Relaxed structures: PdCu4

In PdCu4, one Pd atom in 6 was replaced by Ni or Au. All runs used one cell of 30 atoms, in which the atoms and the lattice relaxed.

PdCu4 (C2/m), relaxed in r2SCAN+rVV10:
{"group": "C2/m", "cell": {"a": 8.111, "b": 3.657, "c": 5.731, "beta": 134.89}, "sites": [["Cu", "4i", 0.0956, 0.5, 0.3998], ["Cu", "4i", 0.1961, 0, 0.7918], ["Pd", "2a", 0, 0, 0]]}

PdCu4 (C2/m), relaxed in HSE06:
{"group": "C2/m", "cell": {"a": 8.215, "b": 3.72, "c": 5.82, "beta": 134.77}, "sites": [["Cu", "4i", 0.0964, 0.5, 0.7934], ["Cu", "4i", 0.1971, 0, 0.6008], ["Pd", "2a", 0, 0, 0]]}

PdCu4 (C2/m), relaxed in HSE12:
{"group": "C2/m", "cell": {"a": 8.211, "b": 3.727, "c": 5.814, "beta": 134.7}, "sites": [["Cu", "4i", 0.0964, 0.5, 0.7935], ["Cu", "4i", 0.1973, 0, 0.601], ["Pd", "2a", 0, 0, 0]]}

Ni substituting for Pd in PdCu4 (C2/m), 1 in 6, relaxed in r2SCAN:
{"group": "C2/m", "cell": {"a": 8.109, "b": 10.971, "c": 8.118, "beta": 90.19}, "sites": [["Cu", "4i", 0.1013, 0, 0.7068], ["Cu", "4i", 0.1034, 0.5, 0.2003], ["Cu", "4i", 0.1995, 0, 0.3973], ["Cu", "4i", 0.2072, 0.5, 0.8987], ["Cu", "8j", 0.1013, 0.1639, 0.1958], ["Cu", "8j", 0.1062, 0.3332, 0.7008], ["Cu", "8j", 0.1965, 0.1639, 0.8992], ["Cu", "8j", 0.1995, 0.3331, 0.3935], ["Ni", "2a", 0, 0, 0], ["Pd", "2d", 0, 0.5, 0.5], ["Pd", "4g", 0, 0.3349, 0], ["Pd", "4h", 0, 0.1665, 0.5]]}

Ni substituting for Pd in PdCu4 (C2/m), 1 in 6, relaxed in PBEsol:
{"group": "C2/m", "cell": {"a": 8.074, "b": 10.924, "c": 8.08, "beta": 90.19}, "sites": [["Cu", "4i", 0.1012, 0, 0.7063], ["Cu", "4i", 0.1031, 0.5, 0.2002], ["Cu", "4i", 0.1995, 0, 0.3975], ["Cu", "4i", 0.2066, 0.5, 0.8988], ["Cu", "8j", 0.1012, 0.164, 0.196], ["Cu", "8j", 0.1058, 0.3332, 0.7007], ["Cu", "8j", 0.1966, 0.1641, 0.8992], ["Cu", "8j", 0.1995, 0.3331, 0.3939], ["Ni", "2a", 0, 0, 0], ["Pd", "2d", 0, 0.5, 0.5], ["Pd", "4g", 0, 0.3348, 0], ["Pd", "4h", 0, 0.1665, 0.5]]}

Ni substituting for Pd in PdCu4 (C2/m), 1 in 6, relaxed in r2SCAN+rVV10:
{"group": "C2/m", "cell": {"a": 8.075, "b": 10.927, "c": 8.082, "beta": 90.19}, "sites": [["Cu", "4i", 0.1013, 0, 0.7067], ["Cu", "4i", 0.1034, 0.5, 0.2003], ["Cu", "4i", 0.1995, 0, 0.3973], ["Cu", "4i", 0.2071, 0.5, 0.8986], ["Cu", "8j", 0.1013, 0.1639, 0.1958], ["Cu", "8j", 0.1062, 0.3332, 0.7007], ["Cu", "8j", 0.1965, 0.1639, 0.8991], ["Cu", "8j", 0.1995, 0.333, 0.3935], ["Ni", "2a", 0, 0, 0], ["Pd", "2d", 0, 0.5, 0.5], ["Pd", "4g", 0, 0.3349, 0], ["Pd", "4h", 0, 0.1665, 0.5]]}

Ni substituting for Pd in PdCu4 (C2/m), 1 in 6, relaxed in HSE06:
{"group": "C2/m", "cell": {"a": 8.179, "b": 11.114, "c": 8.226, "beta": 90.08}, "sites": [["Cu", "4i", 0.1007, 0, 0.2938], ["Cu", "4i", 0.1023, 0.5, 0.8001], ["Cu", "4i", 0.1994, 0, 0.602], ["Cu", "4i", 0.2067, 0.5, 0.1008], ["Cu", "8j", 0.1007, 0.1641, 0.8042], ["Cu", "8j", 0.1051, 0.3331, 0.2996], ["Cu", "8j", 0.1965, 0.1639, 0.1002], ["Cu", "8j", 0.1994, 0.3331, 0.6054], ["Ni", "2a", 0, 0, 0], ["Pd", "2d", 0, 0.5, 0.5], ["Pd", "4g", 0, 0.3348, 0], ["Pd", "4h", 0, 0.1665, 0.5]]}

Ni substituting for Pd in PdCu4 (C2/m), 1 in 6, relaxed in HSE12:
{"group": "C2/m", "cell": {"a": 8.175, "b": 11.13, "c": 8.228, "beta": 90.17}, "sites": [["Cu", "4i", 0.1007, 0, 0.2938], ["Cu", "4i", 0.1021, 0.5, 0.8002], ["Cu", "4i", 0.1993, 0, 0.6019], ["Cu", "4i", 0.2068, 0.5, 0.1008], ["Cu", "8j", 0.1006, 0.1641, 0.8043], ["Cu", "8j", 0.105, 0.3331, 0.2998], ["Cu", "8j", 0.1965, 0.1639, 0.1001], ["Cu", "8j", 0.1994, 0.3332, 0.6054], ["Ni", "2a", 0, 0, 0], ["Pd", "2d", 0, 0.5, 0.5], ["Pd", "4g", 0, 0.3348, 0], ["Pd", "4h", 0, 0.1665, 0.5]]}

Au substituting for Pd in PdCu4 (C2/m), 1 in 6, relaxed in r2SCAN:
{"group": "C2/m", "cell": {"a": 8.166, "b": 11.022, "c": 8.196, "beta": 90.16}, "sites": [["Au", "2a", 0, 0, 0], ["Cu", "4i", 0.1037, 0.5, 0.2007], ["Cu", "4i", 0.1051, 0, 0.6973], ["Cu", "4i", 0.1974, 0.5, 0.8945], ["Cu", "4i", 0.2002, 0, 0.3964], ["Cu", "8j", 0.1035, 0.3334, 0.6997], ["Cu", "8j", 0.1051, 0.1679, 0.2019], ["Cu", "8j", 0.2, 0.3334, 0.3967], ["Cu", "8j", 0.2011, 0.1679, 0.8944], ["Pd", "2d", 0, 0.5, 0.5], ["Pd", "4g", 0, 0.3335, 0], ["Pd", "4h", 0, 0.1669, 0.5]]}

Au substituting for Pd in PdCu4 (C2/m), 1 in 6, relaxed in PBEsol:
{"group": "C2/m", "cell": {"a": 8.133, "b": 10.964, "c": 8.155, "beta": 90.16}, "sites": [["Au", "2a", 0, 0, 0], ["Cu", "4i", 0.1036, 0.5, 0.2006], ["Cu", "4i", 0.1047, 0, 0.6974], ["Cu", "4i", 0.1975, 0.5, 0.895], ["Cu", "4i", 0.2002, 0, 0.3966], ["Cu", "8j", 0.1033, 0.3334, 0.6997], ["Cu", "8j", 0.1048, 0.1678, 0.2018], ["Cu", "8j", 0.2, 0.3334, 0.397], ["Cu", "8j", 0.2011, 0.1678, 0.8948], ["Pd", "2d", 0, 0.5, 0.5], ["Pd", "4g", 0, 0.3334, 0], ["Pd", "4h", 0, 0.1669, 0.5]]}

Au substituting for Pd in PdCu4 (C2/m), 1 in 6, relaxed in r2SCAN+rVV10:
{"group": "C2/m", "cell": {"a": 8.133, "b": 10.972, "c": 8.159, "beta": 90.16}, "sites": [["Au", "2a", 0, 0, 0], ["Cu", "4i", 0.1038, 0.5, 0.2007], ["Cu", "4i", 0.1051, 0, 0.6974], ["Cu", "4i", 0.1975, 0.5, 0.8946], ["Cu", "4i", 0.2002, 0, 0.3964], ["Cu", "8j", 0.1035, 0.3334, 0.6997], ["Cu", "8j", 0.1051, 0.1679, 0.2018], ["Cu", "8j", 0.2, 0.3334, 0.3967], ["Cu", "8j", 0.2011, 0.1678, 0.8944], ["Pd", "2d", 0, 0.5, 0.5], ["Pd", "4g", 0, 0.3335, 0], ["Pd", "4h", 0, 0.1669, 0.5]]}

Au substituting for Pd in PdCu4 (C2/m), 1 in 6, relaxed in HSE06:
{"group": "C2/m", "cell": {"a": 8.208, "b": 11.196, "c": 8.315, "beta": 90.37}, "sites": [["Au", "2a", 0, 0, 0], ["Cu", "4i", 0.1027, 0.5, 0.7998], ["Cu", "4i", 0.1035, 0, 0.3032], ["Cu", "4i", 0.1975, 0.5, 0.1046], ["Cu", "4i", 0.2, 0, 0.6028], ["Cu", "8j", 0.1024, 0.3334, 0.3009], ["Cu", "8j", 0.104, 0.1678, 0.7988], ["Cu", "8j", 0.1999, 0.3333, 0.6027], ["Cu", "8j", 0.2007, 0.1678, 0.1049], ["Pd", "2d", 0, 0.5, 0.5], ["Pd", "4g", 0, 0.3336, 0], ["Pd", "4h", 0, 0.1671, 0.5]]}

Au substituting for Pd in PdCu4 (C2/m), 1 in 6, relaxed in HSE12:
{"group": "C2/m", "cell": {"a": 8.196, "b": 11.214, "c": 8.325, "beta": 90.55}, "sites": [["Au", "2a", 0, 0, 0], ["Cu", "4i", 0.1025, 0.5, 0.8], ["Cu", "4i", 0.1033, 0, 0.3034], ["Cu", "4i", 0.1974, 0.5, 0.1045], ["Cu", "4i", 0.1999, 0, 0.6028], ["Cu", "8j", 0.1022, 0.3334, 0.3011], ["Cu", "8j", 0.1039, 0.1678, 0.799], ["Cu", "8j", 0.1999, 0.3333, 0.6027], ["Cu", "8j", 0.2007, 0.1678, 0.1049], ["Pd", "2d", 0, 0.5, 0.5], ["Pd", "4g", 0, 0.3336, 0], ["Pd", "4h", 0, 0.1671, 0.5]]}
